Relaxed structures: RuAl2

One point defect at a time was put into RuAl2: Ru-on-Al antisite; Ru vacancy. The perfect cell has 27 atoms. Its lattice was held, and the atoms relaxed.

RuAl2 (I4/mmm), relaxed in optB88-vdW (CP2K):
{"group": "I4/mmm", "cell": {"a": 3.163, "c": 8.456}, "sites": [["Al", "4e", 0, 0, 0.3407], ["Ru", "2a", 0, 0, 0]]}

A neutral Ru-on-Al antisite in RuAl2 (I4/mmm), 27-atom cell, relaxed in optB88-vdW (CP2K):
{"group": "I4mm", "cell": {"a": 9.488, "c": 8.456}, "sites": [["Al", "2a", 0, 0, 0.6606], ["Al", "8c", 0.1535, 0.1535, 0.1468], ["Al", "8c", 0.1744, 0.1744, "5/6"], ["Al", "8d", 0, 0.3158, 0.3511], ["Al", "8d", 0, 0.3477, 0.6674], ["Ru", "2a", 0, 0, 0.3238], ["Ru", "2a", 0, 0, 0.9651], ["Ru", "8c", 0.17, 0.17, 0.524], ["Ru", "8d", 0, 0.3347, 0.99]]}

A neutral Ru vacancy in RuAl2 (I4/mmm), 27-atom cell, relaxed in PBE (VASP):
{"group": "I4/mmm", "cell": {"a": 9.45, "c": 8.468}, "sites": [["Al", "4e", 0, 0, 0.349], ["Al", "16m", 0.162, 0.162, 0.1553], ["Al", "16n", 0, 0.3324, 0.3396], ["Ru", "8h", 0.1674, 0.1674, 0.5], ["Ru", "8i", 0, 0.335, 0]]}

A neutral Ru vacancy in RuAl2 (I4/mmm), 27-atom cell, relaxed in optB88-vdW (CP2K):
{"group": "I4/mmm", "cell": {"a": 9.488, "c": 8.456}, "sites": [["Al", "4e", 0, 0, 0.3487], ["Al", "16m", 0.1619, 0.1619, 0.1554], ["Al", "16n", 0, 0.3327, 0.3396], ["Ru", "8h", 0.1673, 0.1673, 0.5], ["Ru", "8i", 0, 0.3347, 0]]}
